Relaxed structures from a DFT study of As on O's site in HfO2 (Pca21)

They can include metastable forms and reference structures, such as a clean host or a free molecule. Learned potentials proposed many of the starting structures, and made any amorphous part.

A periodic cell (AsHf32O63, charge +5), relaxed in HSE06:
96
Lattice="10.4923 0 0 5.2462 -10.0601 0 5.2462 0 -10.1175" pbc="T T T"
Hf 13.284 -1.246 -10.109
O 14.491 -4.717 -8.875
O 9.858 -9.958 -8.833
O 14.599 -9.879 -8.796
O 11.966 -8.727 -8.782
O 11.799 -5.358 -8.833
O 17.133 -5.215 -8.85
O 9.203 -4.806 -8.844
O 12.024 -0.136 -8.84
O 6.003 -2.828 -8.453
O 13.891 -7.032 -8.397
O 16.406 -7.822 -8.343
O 8.652 -7.289 -8.315
O 11.192 -2.902 -8.343
O 13.794 -2.155 -8.253
O 8.561 -2.12 -8.346
As 10.604 -8.859 -7.654
Hf 15.578 -6.073 -7.639
Hf 12.889 -3.912 -7.594
Hf 7.674 -3.811 -7.627
Hf 17.972 -8.79 -7.461
Hf 10.192 -6.033 -7.497
Hf 10.345 -1.255 -7.535
Hf 13.517 -8.633 -7.337
Hf 5.012 -1.575 -7.338
O 6.298 0 -6.708
O 9.012 -9.883 -6.421
O 6.461 -5.17 -6.299
O 11.685 -5.2 -6.31
O 14.327 -4.878 -6.311
O 9.038 -4.802 -6.331
O 11.623 -0.156 -6.266
O 14.339 -10.024 -6.168
O 14.855 -7.43 -6.041
O 6.931 -2.651 -5.982
O 12.304 -7.833 -5.858
O 12.346 -2.833 -5.825
O 9.717 -2.292 -5.817
O 17.528 -7.838 -5.701
O 9.736 -7.099 -5.71
O 4.411 -2.256 -5.608
Hf 8.016 -6.175 -5.018
Hf 13.261 -6.193 -5.038
Hf 5.413 -3.923 -4.984
Hf 10.676 -3.873 -5.008
Hf 13.194 -1.184 -5.027
Hf 15.85 -8.912 -4.92
Hf 10.6 -8.732 -4.862
Hf 8.082 -1.312 -4.941
O 6.65 -0.152 -3.934
O 9.272 -9.901 -3.834
O 6.626 -5.25 -3.758
O 11.904 -5.25 -3.787
O 14.513 -4.873 -3.784
O 9.241 -4.843 -3.788
O 14.528 -9.959 -3.695
O 11.894 -0.203 -3.746
O 13.9 -7.291 -3.374
O 8.659 -7.268 -3.331
O 11.228 -2.89 -3.252
O 6.04 -2.837 -3.308
O 11.259 -7.881 -3.193
O 3.324 -2.156 -3.206
O 8.632 -2.239 -3.238
O 5.929 -7.96 -3.145
Hf 7.787 -8.9 -2.561
Hf 5.105 -1.185 -2.586
Hf 12.99 -8.933 -2.523
Hf 5.079 -6.204 -2.51
Hf 10.329 -6.179 -2.511
Hf 7.704 -3.892 -2.49
Hf 12.976 -3.865 -2.515
Hf 10.37 -1.249 -2.477
O 9.176 -9.861 -1.277
O 6.472 -5.201 -1.263
O 11.743 -5.245 -1.27
O 3.853 -4.86 -1.259
O 9.118 -4.853 -1.283
O 6.52 -0.243 -1.314
O 14.369 -9.888 -1.21
O 1.342 -0.277 -1.198
O 7.186 -7.788 -0.924
O 4.58 -2.2 -0.774
O 12.45 -7.914 -0.743
O 4.533 -7.163 -0.731
O 9.803 -7.209 -0.745
O 1.952 -2.874 -0.733
O 7.17 -2.886 -0.692
O 9.774 -2.197 -0.729
Hf 5.5 -8.842 -0.375
Hf 10.684 -3.869 -0.062
Hf 2.97 -1.255 -0.066
Hf 10.718 -8.891 -0.035
Hf 8.066 -6.189 -0.048
Hf 13.26 -6.217 -0.005
Hf 5.413 -3.915 -0.005

A periodic cell (AsHf32O63, charge +4, net moment 1 μB), relaxed in HSE06:
96
Lattice="10.4923 0 0 5.2462 -10.0601 0 5.2462 0 -10.1175" pbc="T T T"
Hf 8.052 -1.166 -10.098
O 11.904 -9.984 -8.884
O 17.129 -5.251 -8.854
O 11.885 -5.224 -8.871
O 14.506 -4.812 -8.864
O 9.171 -4.733 -8.908
O 11.894 -0.244 -8.864
O 14.579 -9.882 -8.826
O 19.875 -9.596 -8.779
O 5.937 -2.825 -8.352
O 16.422 -7.865 -8.336
O 13.725 -7.209 -8.328
O 11.157 -2.958 -8.281
O 13.819 -2.058 -8.318
O 8.514 -2.098 -8.248
O 8.7 -7.248 -8.135
As 10.16 -8.249 -7.656
Hf 15.53 -6.174 -7.586
Hf 10.338 -5.689 -7.564
Hf 7.618 -3.812 -7.604
Hf 13.003 -3.794 -7.583
Hf 10.319 -1.243 -7.571
Hf 17.927 -8.951 -7.522
Hf 13.126 -8.948 -7.501
Hf 5.096 -1.226 -7.52
O 9.04 -9.859 -6.317
O 14.366 -9.909 -6.276
O 6.452 -5.222 -6.342
O 11.75 -5.113 -6.288
O 14.33 -4.84 -6.324
O 9.078 -4.739 -6.316
O 6.512 -0.237 -6.311
O 11.65 -0.177 -6.307
O 9.887 -7.208 -5.999
O 7.13 -7.878 -5.754
O 12.41 -7.889 -5.822
O 15.011 -7.233 -5.82
O 7.14 -2.874 -5.781
O 12.422 -2.802 -5.805
O 4.547 -2.178 -5.806
O 9.804 -2.168 -5.744
Hf 8.023 -6.189 -5.078
Hf 10.746 -8.944 -4.967
Hf 15.881 -8.877 -4.979
Hf 13.306 -6.215 -5.038
Hf 5.414 -3.877 -5.04
Hf 10.705 -3.793 -4.973
Hf 8.053 -1.229 -5.034
Hf 13.292 -1.181 -5.017
O 9.323 -9.903 -3.78
O 14.523 -9.897 -3.761
O 6.67 -5.267 -3.817
O 11.926 -5.221 -3.782
O 9.291 -4.869 -3.822
O 14.545 -4.869 -3.791
O 6.678 -0.201 -3.786
O 11.928 -0.181 -3.809
O 8.652 -7.252 -3.382
O 11.255 -7.882 -3.27
O 13.866 -7.229 -3.259
O 3.365 -2.193 -3.261
O 5.96 -7.939 -3.161
O 5.973 -2.892 -3.241
O 11.248 -2.867 -3.218
O 8.606 -2.213 -3.25
Hf 7.775 -8.898 -2.567
Hf 7.721 -3.898 -2.558
Hf 12.968 -8.891 -2.517
Hf 5.098 -6.216 -2.517
Hf 10.346 -6.201 -2.546
Hf 12.993 -3.867 -2.516
Hf 5.098 -1.208 -2.511
Hf 10.329 -1.212 -2.546
O 9.106 -9.871 -1.251
O 14.366 -9.889 -1.253
O 6.502 -5.225 -1.282
O 11.752 -5.248 -1.272
O 3.874 -4.863 -1.277
O 9.127 -4.838 -1.291
O 1.287 -0.27 -1.329
O 6.49 -0.199 -1.272
O 7.167 -7.884 -0.752
O 9.779 -7.214 -0.764
O 12.431 -7.903 -0.7
O 4.552 -7.191 -0.656
O 1.95 -2.883 -0.689
O 7.164 -2.864 -0.736
O 4.538 -2.16 -0.698
O 9.795 -2.158 -0.712
Hf 5.477 -8.953 -0.275
Hf 13.258 -6.18 -0.052
Hf 5.428 -3.851 -0.067
Hf 10.657 -8.904 -0.034
Hf 8.065 -6.2 -0.028
Hf 10.678 -3.866 -0.039
Hf 8.017 -1.223 -0.048

A periodic cell (AsHf32O63, charge +3), relaxed in HSE06:
96
Lattice="10.4923 0 0 5.2462 -10.0601 0 5.2462 0 -10.1175" pbc="T T T"
Hf 15.871 -3.899 -10.113
O 6.58 -0.287 -8.986
O 14.676 -9.991 -8.931
O 11.816 -5.224 -8.895
O 9.109 -4.582 -8.899
O 11.972 -0.162 -8.857
O 19.802 -9.792 -8.848
O 17.101 -5.23 -8.838
O 14.46 -4.967 -8.839
O 16.406 -7.873 -8.32
O 8.669 -7.112 -8.307
O 5.855 -2.886 -8.292
O 11.159 -2.909 -8.339
O 13.789 -2.168 -8.323
O 13.505 -7.37 -8.231
O 8.447 -1.935 -8.131
Hf 13.159 -9.52 -7.676
Hf 18.207 -8.833 -7.593
As 11.796 -7.525 -7.604
Hf 12.926 -3.86 -7.586
Hf 7.571 -3.739 -7.582
Hf 5.02 -1.169 -7.595
Hf 15.597 -6.188 -7.525
Hf 10.058 -5.754 -7.533
Hf 10.464 -1.236 -7.535
O 14.453 -9.934 -6.251
O 9.106 -9.84 -6.336
O 6.415 -5.185 -6.327
O 11.653 -5.115 -6.298
O 14.293 -4.836 -6.315
O 6.512 -0.271 -6.347
O 11.768 -0.147 -6.339
O 8.968 -4.71 -6.24
O 12.379 -7.855 -5.924
O 7.149 -7.849 -5.798
O 9.793 -7.165 -5.817
O 15.011 -7.199 -5.765
O 12.39 -2.801 -5.829
O 4.525 -2.154 -5.786
O 7.127 -2.86 -5.725
O 9.822 -2.175 -5.738
Hf 10.609 -8.907 -5.051
Hf 13.287 -1.164 -5.064
Hf 15.932 -8.88 -5.036
Hf 8.028 -6.212 -5.01
Hf 13.318 -6.148 -5.005
Hf 5.394 -3.831 -5.032
Hf 10.679 -3.814 -4.968
Hf 8.066 -1.229 -5.004
O 9.273 -9.861 -3.803
O 14.515 -9.873 -3.778
O 6.643 -5.231 -3.799
O 11.926 -5.211 -3.766
O 9.298 -4.865 -3.767
O 14.522 -4.851 -3.783
O 6.643 -0.18 -3.828
O 11.904 -0.185 -3.817
O 11.221 -7.88 -3.314
O 13.834 -7.22 -3.28
O 5.964 -7.916 -3.215
O 8.578 -7.207 -3.231
O 5.958 -2.872 -3.229
O 11.237 -2.864 -3.211
O 3.333 -2.17 -3.249
O 8.595 -2.201 -3.245
Hf 12.946 -8.898 -2.556
Hf 10.327 -1.195 -2.552
Hf 7.715 -8.906 -2.526
Hf 5.077 -6.238 -2.521
Hf 10.343 -6.218 -2.52
Hf 7.703 -3.884 -2.544
Hf 12.971 -3.861 -2.499
Hf 5.085 -1.175 -2.547
O 9.102 -9.878 -1.285
O 14.347 -9.887 -1.286
O 6.499 -5.26 -1.294
O 11.707 -5.236 -1.254
O 3.866 -4.885 -1.269
O 9.094 -4.838 -1.262
O 1.249 -0.242 -1.334
O 6.489 -0.206 -1.289
O 12.416 -7.878 -0.752
O 4.532 -2.196 -0.751
O 4.549 -7.225 -0.688
O 9.748 -7.217 -0.7
O 1.924 -2.923 -0.668
O 7.163 -2.878 -0.731
O 9.802 -2.166 -0.712
O 7.118 -7.939 -0.641
Hf 5.368 -9.009 -0.144
Hf 8.012 -6.196 -0.075
Hf 5.432 -3.869 -0.069
Hf 2.815 -1.238 -0.09
Hf 10.714 -8.891 -0.035
Hf 13.263 -6.187 -0.005
Hf 8.039 -1.199 -0.015

A periodic cell (AsHf32O63, charge +2, net moment 1 μB), relaxed in HSE06:
96
Lattice="10.4923 0 0 5.2462 -10.0601 0 5.2462 0 -10.1175" pbc="T T T"
O 19.766 -9.82 -8.902
O 9.19 -4.781 -8.873
O 11.892 -0.24 -8.858
O 6.666 -0.051 -8.899
O 14.575 -9.891 -8.838
O 17.141 -5.257 -8.844
O 11.885 -5.227 -8.818
O 14.516 -4.853 -8.845
O 16.484 -7.877 -8.313
O 13.741 -7.244 -8.308
O 11.165 -2.944 -8.263
O 5.931 -2.838 -8.328
O 8.544 -2.117 -8.256
O 13.819 -2.127 -8.324
O 8.783 -7.291 -8.169
As 10.44 -8.187 -8.063
Hf 15.556 -6.197 -7.574
Hf 7.626 -3.812 -7.599
Hf 13.003 -3.818 -7.572
Hf 5.088 -1.164 -7.57
Hf 10.343 -1.23 -7.572
Hf 13.113 -9 -7.516
Hf 18.067 -8.969 -7.531
Hf 10.313 -5.745 -7.448
O 9.05 -9.905 -6.315
O 14.388 -9.902 -6.302
O 6.455 -5.223 -6.331
O 14.338 -4.851 -6.317
O 9.055 -4.695 -6.279
O 6.541 -0.263 -6.324
O 11.691 -0.178 -6.327
O 11.758 -5.114 -6.249
O 7.171 -7.893 -5.751
O 12.451 -7.905 -5.802
O 15.036 -7.216 -5.793
O 7.151 -2.879 -5.767
O 12.419 -2.815 -5.783
O 4.551 -2.182 -5.809
O 9.831 -7.019 -5.657
O 9.816 -2.137 -5.719
Hf 10.675 -8.839 -5.133
Hf 15.908 -8.885 -5.013
Hf 8.039 -6.191 -5.03
Hf 13.295 -6.203 -5.033
Hf 5.419 -3.858 -5.044
Hf 10.688 -3.789 -4.956
Hf 8.028 -1.205 -5.035
Hf 13.306 -1.18 -5.032
O 14.507 -9.879 -3.811
O 9.302 -9.848 -3.813
O 6.647 -5.23 -3.783
O 11.922 -5.207 -3.763
O 9.278 -4.822 -3.767
O 14.53 -4.841 -3.789
O 6.642 -0.178 -3.814
O 11.905 -0.191 -3.829
O 11.211 -7.88 -3.281
O 13.842 -7.206 -3.272
O 5.943 -7.944 -3.183
O 8.564 -7.18 -3.228
O 5.967 -2.863 -3.238
O 11.239 -2.865 -3.201
O 3.357 -2.164 -3.243
O 8.583 -2.195 -3.241
Hf 7.765 -8.913 -2.573
Hf 12.928 -8.881 -2.567
Hf 10.313 -1.193 -2.573
Hf 5.089 -6.204 -2.538
Hf 10.329 -6.208 -2.538
Hf 7.705 -3.885 -2.522
Hf 12.986 -3.855 -2.507
Hf 5.1 -1.157 -2.547
O 1.305 -0.305 -1.353
O 9.117 -9.864 -1.262
O 14.332 -9.912 -1.336
O 11.736 -5.241 -1.259
O 3.865 -4.852 -1.268
O 9.101 -4.845 -1.251
O 6.484 -0.192 -1.277
O 6.473 -5.235 -1.25
O 7.159 -7.907 -0.756
O 4.496 -7.207 -0.769
O 12.422 -7.898 -0.713
O 9.788 -7.204 -0.71
O 1.952 -2.905 -0.665
O 7.163 -2.877 -0.701
O 4.553 -2.164 -0.708
O 9.799 -2.168 -0.728
Hf 5.428 -8.95 -0.352
Hf 13.264 -6.174 -0.055
Hf 10.674 -8.898 -0.017
Hf 8.037 -6.221 -0.002
Hf 5.423 -3.855 -0.023
Hf 10.658 -3.869 -0.017
Hf 2.814 -1.18 -0.004
Hf 8.036 -1.195 -0.038

A periodic cell (AsHf32O63, charge +1), relaxed in HSE06:
96
Lattice="10.4923 0 0 5.2462 -10.0601 0 5.2462 0 -10.1175" pbc="T T T"
Hf 18.532 -6.202 -10.114
Hf 15.881 -3.898 -10.105
O 14.591 -9.92 -8.865
O 19.79 -9.811 -8.916
O 11.867 -5.116 -8.857
O 9.158 -4.638 -8.878
O 6.644 -0.314 -8.935
O 11.934 -0.165 -8.866
O 17.132 -5.223 -8.83
O 14.49 -5 -8.824
O 13.216 -7.406 -8.355
O 16.373 -7.875 -8.3
O 8.618 -7.1 -8.257
O 5.874 -2.899 -8.277
O 11.182 -2.875 -8.289
O 13.816 -2.159 -8.33
As 11.278 -7.769 -8.197
O 8.535 -2.056 -8.191
Hf 18.206 -8.839 -7.613
Hf 7.612 -3.753 -7.578
Hf 12.974 -3.84 -7.562
Hf 10.414 -1.203 -7.554
Hf 5.065 -1.136 -7.635
Hf 13.094 -9.293 -7.523
Hf 15.65 -6.149 -7.513
Hf 10.156 -5.732 -7.48
O 9.143 -9.814 -6.385
O 11.788 -0.16 -6.355
O 6.444 -5.186 -6.302
O 11.705 -5.147 -6.281
O 14.327 -4.85 -6.311
O 6.535 -0.321 -6.327
O 14.464 -9.947 -6.248
O 8.983 -4.689 -6.212
O 7.176 -7.86 -5.802
O 15.034 -7.215 -5.826
O 12.423 -2.826 -5.775
O 4.538 -2.153 -5.813
O 9.802 -7.065 -5.675
O 7.143 -2.867 -5.718
O 9.843 -2.164 -5.712
O 12.547 -8.027 -5.604
Hf 15.941 -8.893 -5.06
Hf 10.713 -8.814 -5.129
Hf 13.33 -1.144 -5.088
Hf 8.038 -6.202 -4.999
Hf 13.286 -6.24 -5.039
Hf 5.392 -3.821 -5.021
Hf 10.696 -3.818 -4.952
Hf 8.062 -1.222 -4.997
O 9.299 -9.85 -3.85
O 14.531 -9.874 -3.789
O 6.646 -5.211 -3.778
O 11.926 -5.229 -3.759
O 14.527 -4.852 -3.784
O 6.65 -0.199 -3.804
O 11.905 -0.204 -3.847
O 9.295 -4.838 -3.735
O 5.962 -7.909 -3.284
O 3.344 -2.167 -3.259
O 11.176 -7.903 -3.224
O 8.561 -7.179 -3.21
O 13.832 -7.196 -3.25
O 5.955 -2.861 -3.222
O 11.236 -2.884 -3.188
O 8.593 -2.203 -3.232
Hf 7.736 -8.916 -2.588
Hf 12.934 -8.883 -2.571
Hf 10.326 -1.2 -2.559
Hf 5.092 -1.141 -2.562
Hf 5.075 -6.229 -2.54
Hf 10.324 -6.216 -2.496
Hf 7.704 -3.88 -2.518
Hf 12.985 -3.868 -2.503
O 1.281 -0.278 -1.36
O 9.106 -9.864 -1.29
O 14.312 -9.926 -1.331
O 6.465 -5.244 -1.261
O 3.87 -4.865 -1.256
O 6.474 -0.193 -1.28
O 11.711 -5.237 -1.242
O 9.074 -4.839 -1.23
O 7.121 -7.922 -0.843
O 4.486 -7.255 -0.8
O 12.402 -7.889 -0.707
O 9.734 -7.204 -0.662
O 1.939 -2.921 -0.655
O 7.166 -2.864 -0.721
O 4.554 -2.162 -0.73
O 9.809 -2.173 -0.709
Hf 5.401 -8.985 -0.248
Hf 10.674 -8.89 -0.023
Hf 7.948 -6.229 -0.042
Hf 5.432 -3.836 -0.034
Hf 2.821 -1.212 -0.042
Hf 8.038 -1.174 -0.022

A periodic cell (AsHf32O63, net moment 1 μB), relaxed in HSE06:
96
Lattice="10.4923 0 0 5.2462 -10.0601 0 5.2462 0 -10.1175" pbc="T T T"
Hf 13.258 -6.247 -10.097
Hf 18.512 -6.206 -10.109
O 14.583 -9.924 -8.872
O 19.746 -9.865 -8.944
O 17.081 -5.221 -8.862
O 9.162 -4.68 -8.892
O 6.689 -0.267 -8.93
O 11.914 -0.196 -8.871
O 11.862 -5.201 -8.834
O 14.484 -4.866 -8.841
O 16.413 -7.914 -8.3
O 13.761 -7.266 -8.287
O 5.899 -2.853 -8.307
O 11.184 -2.903 -8.294
O 13.819 -2.15 -8.318
O 8.471 -7.055 -8.231
O 8.561 -2.119 -8.238
As 10.894 -8.027 -7.982
Hf 13.126 -9.08 -7.567
Hf 18.187 -8.851 -7.608
Hf 15.551 -6.211 -7.578
Hf 7.596 -3.795 -7.595
Hf 12.976 -3.832 -7.575
Hf 10.386 -1.211 -7.574
Hf 5.099 -1.106 -7.621
Hf 10.205 -5.759 -7.495
O 9.112 -9.853 -6.362
O 11.763 -0.172 -6.357
O 14.444 -9.912 -6.295
O 6.429 -5.214 -6.328
O 11.709 -5.144 -6.276
O 14.317 -4.851 -6.318
O 6.587 -0.319 -6.332
O 8.997 -4.697 -6.244
O 7.197 -7.896 -5.762
O 15.072 -7.193 -5.762
O 12.422 -2.827 -5.775
O 4.554 -2.16 -5.81
O 7.153 -2.884 -5.737
O 9.834 -2.152 -5.729
O 12.561 -7.99 -5.641
O 9.811 -7.02 -5.571
Hf 10.716 -8.815 -5.167
Hf 15.943 -8.893 -5.056
Hf 13.325 -1.152 -5.086
Hf 8.023 -6.195 -5.02
Hf 13.297 -6.221 -5.035
Hf 5.404 -3.845 -5.049
Hf 10.683 -3.815 -4.969
Hf 8.051 -1.203 -5.044
O 14.518 -9.869 -3.812
O 9.294 -9.835 -3.844
O 6.636 -5.22 -3.777
O 11.92 -5.219 -3.771
O 14.526 -4.843 -3.787
O 6.64 -0.193 -3.82
O 11.906 -0.201 -3.841
O 9.274 -4.815 -3.746
O 3.338 -2.161 -3.258
O 5.946 -7.929 -3.225
O 11.185 -7.897 -3.244
O 8.528 -7.163 -3.18
O 13.826 -7.189 -3.232
O 5.953 -2.864 -3.233
O 11.226 -2.873 -3.204
O 8.576 -2.191 -3.239
Hf 7.735 -8.911 -2.57
Hf 12.924 -8.884 -2.578
Hf 10.313 -1.189 -2.571
Hf 5.088 -1.148 -2.574
Hf 5.074 -6.22 -2.526
Hf 10.31 -6.218 -2.527
Hf 7.698 -3.879 -2.516
Hf 12.977 -3.865 -2.509
O 1.275 -0.276 -1.354
O 9.11 -9.869 -1.285
O 14.324 -9.905 -1.338
O 6.466 -5.252 -1.251
O 11.706 -5.236 -1.265
O 3.859 -4.862 -1.264
O 6.477 -0.201 -1.289
O 9.072 -4.857 -1.234
O 4.506 -7.233 -0.753
O 7.155 -7.934 -0.743
O 12.415 -7.905 -0.714
O 9.779 -7.204 -0.694
O 1.94 -2.912 -0.678
O 7.172 -2.883 -0.707
O 4.564 -2.176 -0.741
O 9.8 -2.168 -0.735
Hf 5.409 -8.967 -0.221
Hf 10.681 -8.898 -0.022
Hf 5.43 -3.854 -0.037
Hf 10.635 -3.881 -0.008
Hf 2.821 -1.213 -0.028
Hf 8.041 -1.179 -0.022

A periodic cell (AsHf32O63, charge -1), relaxed in HSE06:
96
Lattice="10.4923 0 0 5.2462 -10.0601 0 5.2462 0 -10.1175" pbc="T T T"
Hf 18.511 -6.205 -10.101
Hf 15.878 -3.799 -10.096
Hf 8.013 -1.135 -10.094
O 6.36 -0.549 -9.153
O 19.564 -9.812 -8.952
O 17.104 -5.192 -8.859
O 14.484 -4.755 -8.859
O 9.196 -4.729 -8.862
O 11.795 -0.2 -8.879
O 14.456 -9.81 -8.792
O 11.862 -5.19 -8.831
O 13.897 -7.069 -8.386
O 16.417 -7.877 -8.314
O 11.187 -2.878 -8.282
O 8.553 -2.127 -8.283
O 13.802 -2.119 -8.305
O 8.47 -7.061 -8.234
O 5.886 -2.906 -8.197
As 11.12 -8.225 -7.912
Hf 18.175 -8.86 -7.63
Hf 15.603 -6.101 -7.641
Hf 7.636 -3.797 -7.574
Hf 12.966 -3.819 -7.585
Hf 10.328 -1.189 -7.595
Hf 5.097 -1.025 -7.627
Hf 10.225 -5.96 -7.513
Hf 13.465 -8.596 -7.225
O 11.77 -0.197 -6.372
O 9.072 -9.863 -6.337
O 6.44 -5.239 -6.293
O 11.718 -5.197 -6.272
O 14.347 -4.857 -6.313
O 9.036 -4.769 -6.273
O 6.621 -0.346 -6.302
O 14.508 -9.985 -6.218
O 14.901 -7.363 -5.994
O 7.158 -7.879 -5.762
O 12.428 -2.867 -5.758
O 9.803 -2.208 -5.77
O 4.555 -2.148 -5.757
O 7.189 -2.929 -5.699
O 9.792 -7.059 -5.575
O 12.551 -7.956 -5.425
Hf 10.69 -8.862 -5.176
Hf 13.316 -1.173 -5.087
Hf 15.981 -8.928 -5.05
Hf 8.023 -6.187 -5.011
Hf 13.278 -6.124 -4.971
Hf 5.415 -3.821 -5.045
Hf 10.662 -3.839 -5.006
Hf 8.027 -1.2 -5.042
O 11.896 -0.189 -3.863
O 9.271 -9.83 -3.829
O 14.504 -9.846 -3.791
O 6.631 -5.203 -3.758
O 9.265 -4.803 -3.756
O 14.528 -4.833 -3.782
O 6.619 -0.19 -3.798
O 11.906 -5.197 -3.745
O 5.933 -7.878 -3.285
O 11.144 -7.892 -3.191
O 8.513 -7.137 -3.175
O 13.829 -7.149 -3.198
O 11.194 -2.851 -3.227
O 5.926 -2.844 -3.224
O 8.547 -2.172 -3.228
O 3.313 -2.144 -3.233
Hf 7.709 -8.885 -2.569
Hf 12.893 -8.859 -2.579
Hf 10.282 -1.172 -2.561
Hf 5.072 -6.207 -2.487
Hf 10.295 -6.2 -2.506
Hf 7.677 -3.85 -2.508
Hf 12.939 -3.818 -2.474
Hf 5.062 -1.134 -2.548
O 1.239 -0.189 -1.421
O 14.287 -9.891 -1.326
O 9.078 -9.834 -1.26
O 3.826 -4.835 -1.254
O 6.442 -0.168 -1.278
O 6.428 -5.203 -1.239
O 11.672 -5.188 -1.241
O 9.043 -4.83 -1.243
O 7.106 -7.88 -0.783
O 9.752 -2.152 -0.75
O 12.38 -7.883 -0.708
O 4.498 -7.207 -0.711
O 9.752 -7.175 -0.707
O 1.914 -2.851 -0.687
O 7.136 -2.864 -0.701
O 4.534 -2.147 -0.719
Hf 5.379 -8.988 -0.159
Hf 10.629 -8.872 -0.009
Hf 7.981 -6.2 -0.018
Hf 5.393 -3.827 0
Hf 7.991 -1.148 -0.012

A periodic cell (AsHf32O63, charge +5), relaxed in DD-RSH-CAM:
96
Lattice="10.4923 0 0 5.2462 -10.0601 0 5.2462 0 -10.1175" pbc="T T T"
Hf 18.503 -6.218 -10.114
Hf 10.655 -3.916 -10.112
Hf 13.276 -1.251 -10.11
O 14.497 -4.729 -8.868
O 9.867 -9.956 -8.825
O 14.607 -9.887 -8.794
O 11.964 -8.717 -8.776
O 11.804 -5.348 -8.827
O 17.135 -5.204 -8.845
O 9.209 -4.818 -8.838
O 12.036 -0.123 -8.845
O 6.01 -2.822 -8.456
O 16.418 -7.817 -8.353
O 13.911 -7.042 -8.406
O 11.203 -2.891 -8.353
O 8.575 -2.135 -8.361
O 8.644 -7.286 -8.323
O 13.808 -2.166 -8.268
As 10.615 -8.866 -7.661
Hf 15.583 -6.078 -7.634
Hf 12.884 -3.909 -7.587
Hf 7.679 -3.808 -7.62
Hf 17.973 -8.787 -7.455
Hf 10.187 -6.039 -7.481
Hf 10.342 -1.261 -7.527
Hf 13.524 -8.631 -7.333
Hf 5.011 -1.575 -7.338
O 11.532 -10.053 -6.713
O 9 -9.895 -6.421
O 6.449 -5.152 -6.295
O 11.673 -5.186 -6.304
O 14.316 -4.894 -6.31
O 9.027 -4.814 -6.326
O 11.615 -0.146 -6.269
O 14.33 -10.034 -6.166
O 14.851 -7.437 -6.049
O 6.923 -2.639 -5.99
O 12.304 -7.827 -5.865
O 12.332 -2.82 -5.837
O 9.704 -2.302 -5.824
O 17.517 -7.825 -5.711
O 9.722 -7.101 -5.704
O 4.396 -2.272 -5.627
Hf 8.011 -6.178 -5.007
Hf 13.256 -6.196 -5.029
Hf 5.409 -3.918 -4.973
Hf 10.671 -3.869 -5
Hf 13.193 -1.186 -5.02
Hf 15.849 -8.91 -4.916
Hf 10.598 -8.725 -4.86
Hf 8.083 -1.317 -4.93
O 6.659 -0.139 -3.936
O 9.281 -9.906 -3.831
O 6.633 -5.237 -3.752
O 11.911 -5.236 -3.782
O 9.251 -4.855 -3.781
O 14.52 -4.882 -3.78
O 14.538 -9.971 -3.69
O 11.9 -0.192 -3.747
O 13.911 -7.3 -3.385
O 8.667 -7.276 -3.333
O 11.243 -2.877 -3.264
O 6.053 -2.824 -3.318
O 5.941 -7.949 -3.159
O 11.272 -7.867 -3.208
O 8.649 -2.251 -3.244
O 3.339 -2.167 -3.218
Hf 7.79 -8.899 -2.554
Hf 5.11 -1.186 -2.583
Hf 12.994 -8.926 -2.519
Hf 5.084 -6.206 -2.506
Hf 10.332 -6.183 -2.5
Hf 7.707 -3.891 -2.482
Hf 12.98 -3.863 -2.508
Hf 10.377 -1.252 -2.468
O 9.173 -9.875 -1.275
O 6.466 -5.192 -1.258
O 11.734 -5.233 -1.265
O 3.848 -4.87 -1.255
O 9.11 -4.864 -1.278
O 6.517 -0.231 -1.318
O 14.368 -9.893 -1.204
O 1.34 -0.267 -1.196
O 7.175 -7.784 -0.927
O 12.438 -7.901 -0.755
O 9.793 -7.221 -0.756
O 4.572 -2.212 -0.787
O 4.521 -7.175 -0.748
O 1.94 -2.865 -0.746
O 7.157 -2.878 -0.705
O 9.763 -2.207 -0.737
Hf 5.499 -8.842 -0.369
Hf 10.678 -3.869 -0.053
Hf 2.973 -1.266 -0.068
Hf 10.719 -8.889 -0.031
Hf 8.063 -6.194 -0.04
